Relaxed structures: AgCuGa2O4

In AgCuGa2O4, every Ag atom was replaced by Li, Na or Au. Each began in the structure of AgCuGa2O4, and the atoms and the lattice relaxed within its symmetry.

AgCuGa2O4 (P-6m2), relaxed in r2SCAN (our DFT code):
{"group": "P-6m2", "cell": {"a": 2.976, "c": 11.924}, "sites": [["Ag", "1e", "2/3", "1/3", 0], ["Cu", "1b", 0, 0, 0.5], ["Ga", "2h", "1/3", "2/3", 0.2605], ["O", "2g", 0, 0, 0.3449], ["O", "2i", "2/3", "1/3", 0.1763]]}

AgCuGa2O4 (P-6m2), relaxed in PBEsol+U (VASP):
{"group": "P-6m2", "cell": {"a": 2.983, "c": 11.847}, "sites": [["Ag", "1e", "2/3", "1/3", 0], ["Cu", "1b", 0, 0, 0.5], ["Ga", "2h", "1/3", "2/3", 0.2605], ["O", "2g", 0, 0, 0.3462], ["O", "2i", "2/3", "1/3", 0.1756]]}

AgCuGa2O4 (P-6m2), relaxed in mBEEF (VASP):
{"group": "P-6m2", "cell": {"a": 2.993, "c": 11.948}, "sites": [["Ag", "1e", "2/3", "1/3", 0], ["Cu", "1b", 0, 0, 0.5], ["Ga", "2h", "1/3", "2/3", 0.26], ["O", "2g", 0, 0, 0.3437], ["O", "2i", "2/3", "1/3", 0.176]]}

AgCuGa2O4 (P-6m2), relaxed in WC (SIESTA):
{"group": "P-6m2", "cell": {"a": 2.991, "c": 11.949}, "sites": [["Ag", "1e", "2/3", "1/3", 0], ["Cu", "1b", 0, 0, 0.5], ["Ga", "2h", "1/3", "2/3", 0.2601], ["O", "2g", 0, 0, 0.3453], ["O", "2i", "2/3", "1/3", 0.1754]]}

LiCuGa2O4 (P-6m2), unstable to distortion according to a learned potential, relaxed in PBEsol (our DFT code):
{"group": "P-6m2", "cell": {"a": 2.98, "c": 11.278}, "sites": [["Cu", "1b", 0, 0, 0.5], ["Ga", "2h", "1/3", "2/3", 0.2478], ["Li", "1e", "2/3", "1/3", 0], ["O", "2g", 0, 0, 0.3368], ["O", "2i", "2/3", "1/3", 0.1559]]}

LiCuGa2O4 (P-6m2), unstable to distortion according to a learned potential, relaxed in PBEsol+U (VASP):
{"group": "P-6m2", "cell": {"a": 2.985, "c": 11.264}, "sites": [["Cu", "1b", 0, 0, 0.5], ["Ga", "2h", "1/3", "2/3", 0.2487], ["Li", "1e", "2/3", "1/3", 0], ["O", "2g", 0, 0, 0.3381], ["O", "2i", "2/3", "1/3", 0.1567]]}

LiCuGa2O4 (P-6m2), unstable to distortion according to a learned potential, relaxed in mBEEF (VASP):
{"group": "P-6m2", "cell": {"a": 2.989, "c": 11.254}, "sites": [["Cu", "1b", 0, 0, 0.5], ["Ga", "2h", "1/3", "2/3", 0.2445], ["Li", "1e", "2/3", "1/3", 0], ["O", "2g", 0, 0, 0.3335], ["O", "2i", "2/3", "1/3", 0.1535]]}

LiCuGa2O4 (P-6m2), unstable to distortion according to a learned potential, relaxed in HSE06 (our DFT code):
{"group": "P-6m2", "cell": {"a": 2.982, "c": 11.256}, "sites": [["Cu", "1b", 0, 0, 0.5], ["Ga", "2h", "1/3", "2/3", 0.2466], ["Li", "1e", "2/3", "1/3", 0], ["O", "2g", 0, 0, 0.3352], ["O", "2i", "2/3", "1/3", 0.1555]]}

LiCuGa2O4 (P-6m2), unstable to distortion according to a learned potential, relaxed in WC (SIESTA):
{"group": "P-6m2", "cell": {"a": 2.992, "c": 11.372}, "sites": [["Cu", "1b", 0, 0, 0.5], ["Ga", "2h", "1/3", "2/3", 0.2485], ["Li", "1e", "2/3", "1/3", 0], ["O", "2g", 0, 0, 0.3373], ["O", "2i", "2/3", "1/3", 0.1564]]}

NaCuGa2O4 (P-6m2), unstable to distortion according to a learned potential, relaxed in r2SCAN (our DFT code):
{"group": "P-6m2", "cell": {"a": 2.99, "c": 11.92}, "sites": [["Cu", "1b", 0, 0, 0.5], ["Ga", "2h", "1/3", "2/3", 0.261], ["Na", "1e", "2/3", "1/3", 0], ["O", "2g", 0, 0, 0.3451], ["O", "2i", "2/3", "1/3", 0.1753]]}

NaCuGa2O4 (P-6m2), unstable to distortion according to a learned potential, relaxed in PBEsol+U (VASP):
{"group": "P-6m2", "cell": {"a": 3.003, "c": 11.895}, "sites": [["Cu", "1b", 0, 0, 0.5], ["Ga", "2h", "1/3", "2/3", 0.2625], ["Na", "1e", "2/3", "1/3", 0], ["O", "2g", 0, 0, 0.3467], ["O", "2i", "2/3", "1/3", 0.1759]]}

NaCuGa2O4 (P-6m2), unstable to distortion according to a learned potential, relaxed in mBEEF (VASP):
{"group": "P-6m2", "cell": {"a": 3.004, "c": 11.946}, "sites": [["Cu", "1b", 0, 0, 0.5], ["Ga", "2h", "1/3", "2/3", 0.2605], ["Na", "1e", "2/3", "1/3", 0], ["O", "2g", 0, 0, 0.3439], ["O", "2i", "2/3", "1/3", 0.1745]]}

NaCuGa2O4 (P-6m2), unstable to distortion according to a learned potential, relaxed in HSE06 (our DFT code):
{"group": "P-6m2", "cell": {"a": 2.998, "c": 11.897}, "sites": [["Cu", "1b", 0, 0, 0.5], ["Ga", "2h", "1/3", "2/3", 0.2607], ["Na", "1e", "2/3", "1/3", 0], ["O", "2g", 0, 0, 0.3442], ["O", "2i", "2/3", "1/3", 0.1747]]}

NaCuGa2O4 (P-6m2), unstable to distortion according to a learned potential, relaxed in WC (SIESTA):
{"group": "P-6m2", "cell": {"a": 3.012, "c": 11.991}, "sites": [["Cu", "1b", 0, 0, 0.5], ["Ga", "2h", "1/3", "2/3", 0.2617], ["Na", "1e", "2/3", "1/3", 0], ["O", "2g", 0, 0, 0.3461], ["O", "2i", "2/3", "1/3", 0.1755]]}

AuCuGa2O4 (P-6m2), relaxed in PBEsol+U (VASP):
{"group": "P-6m2", "cell": {"a": 2.99, "c": 11.819}, "sites": [["Au", "1e", "2/3", "1/3", 0], ["Cu", "1b", 0, 0, 0.5], ["Ga", "2h", "1/3", "2/3", 0.2601], ["O", "2g", 0, 0, 0.3457], ["O", "2i", "2/3", "1/3", 0.1758]]}

AuCuGa2O4 (P-6m2), relaxed in WC (SIESTA):
{"group": "P-6m2", "cell": {"a": 2.997, "c": 11.922}, "sites": [["Au", "1e", "2/3", "1/3", 0], ["Cu", "1b", 0, 0, 0.5], ["Ga", "2h", "1/3", "2/3", 0.2598], ["O", "2g", 0, 0, 0.3449], ["O", "2i", "2/3", "1/3", 0.1757]]}

AuCuGa2O4 (P-6m2), held on the lattice of AgCuGa2O4, relaxed in r2SCAN (our DFT code):
{"group": "P-6m2", "cell": {"a": 2.976, "c": 11.924}, "sites": [["Au", "1e", "2/3", "1/3", 0], ["Cu", "1b", 0, 0, 0.5], ["Ga", "2h", "1/3", "2/3", 0.2599], ["O", "2g", 0, 0, 0.3446], ["O", "2i", "2/3", "1/3", 0.1762]]}

AuCuGa2O4 (P-6m2), held on the lattice of AgCuGa2O4, relaxed in PBEsol (our DFT code):
{"group": "P-6m2", "cell": {"a": 2.978, "c": 11.876}, "sites": [["Au", "1e", "2/3", "1/3", 0], ["Cu", "1b", 0, 0, 0.5], ["Ga", "2h", "1/3", "2/3", 0.2596], ["O", "2g", 0, 0, 0.3449], ["O", "2i", "2/3", "1/3", 0.1754]]}

AuCuGa2O4 (P-6m2), held on the lattice of AgCuGa2O4, relaxed in PBEsol+U (VASP):
{"group": "P-6m2", "cell": {"a": 2.983, "c": 11.847}, "sites": [["Au", "1e", "2/3", "1/3", 0], ["Cu", "1b", 0, 0, 0.5], ["Ga", "2h", "1/3", "2/3", 0.2602], ["O", "2g", 0, 0, 0.3459], ["O", "2i", "2/3", "1/3", 0.1757]]}

AuCuGa2O4 (P-6m2), held on the lattice of AgCuGa2O4, relaxed in mBEEF (VASP):
{"group": "P-6m2", "cell": {"a": 2.993, "c": 11.946}, "sites": [["Au", "1e", "2/3", "1/3", 0], ["Cu", "1b", 0, 0, 0.5], ["Ga", "2h", "1/3", "2/3", 0.2589], ["O", "2g", 0, 0, 0.3432], ["O", "2i", "2/3", "1/3", 0.1753]]}

AuCuGa2O4 (P-6m2), held on the lattice of AgCuGa2O4, relaxed in HSE06 (our DFT code):
{"group": "P-6m2", "cell": {"a": 2.989, "c": 11.897}, "sites": [["Au", "1e", "2/3", "1/3", 0], ["Cu", "1b", 0, 0, 0.5], ["Ga", "2h", "1/3", "2/3", 0.2591], ["O", "2g", 0, 0, 0.3437], ["O", "2i", "2/3", "1/3", 0.1756]]}

AuCuGa2O4 (P-6m2), held on the lattice of AgCuGa2O4, relaxed in WC (SIESTA):
{"group": "P-6m2", "cell": {"a": 2.991, "c": 11.95}, "sites": [["Au", "1e", "2/3", "1/3", 0], ["Cu", "1b", 0, 0, 0.5], ["Ga", "2h", "1/3", "2/3", 0.2598], ["O", "2g", 0, 0, 0.3451], ["O", "2i", "2/3", "1/3", 0.1756]]}
